Tetragonal CsK3Ag4F12 from first principles

CsK3Ag4F12 was built from CsAgF3 (I4/mcm) by replacing 75% of the Cs by K in an ordered pattern.

Structure relaxed by PBEsol in the program Quantum ESPRESSO. Relaxed separately: the machine-learned potential SevenNet-l3i5.

Computing times, on virtual CPUs of a shared Intel Xeon server
Method | k-points | One run
PBEsol (Quantum ESPRESSO) | 5×5×4 | 2 min on 12 CPUs
LAK (VASP) | 5×5×4 | not given
SevenNet-l3i5 | n/a | 1.3 s on 1 CPU
One run is the wall time to compute the 20-atom cell from scratch, at fixed geometry with those k-points, plus any analysis of its bands, orbitals and charges, which differs between methods.

The relaxed crystal lies within 0.1 Å of the higher symmetry P4/mmm. In a test of crystals so near a higher symmetry, about one in twenty had stopped over 1 meV per atom short of its minimum. The density of states is a broadened average over interpolated bands, and can be 20% or more from the value at the Fermi level itself.

Property | Method and value
Formation energy (eV/atom) | PBEsol gives −1.850, SevenNet-l3i5 gives −1.910
Volume per atom (Å³) | PBEsol gives 16.29, SevenNet-l3i5 gives 17.26
Density of states within 0.4 eV of E_F (states/eV per atom) | PBEsol gives 0.27

It has no band gap in PBEsol, and the states at the Fermi level are mainly Ag d and F p.

At 0 K, SevenNet-l3i5 finds it unstable, with imaginary vibration at the zone centre (down to 34i cm⁻¹).

data_CsK3Ag4F12
_symmetry_space_group_name_H-M 'P422'
_symmetry_Int_Tables_number 89
_cell_length_a 6.145
_cell_length_b 6.145
_cell_length_c 8.627
_cell_angle_alpha 90
_cell_angle_beta 90
_cell_angle_gamma 90
loop_
_atom_site_label
_atom_site_fract_x
_atom_site_fract_y
_atom_site_fract_z
F1 0.2493 0.2413 0.2563
F2 0 0.5 0
F3 0 0.5 0.5
Ag1 0 0.5 0.2517
K1 0 0 0
K2 0.5 0.5 0.5
K3 0 0 0.5
Cs1 0.5 0.5 0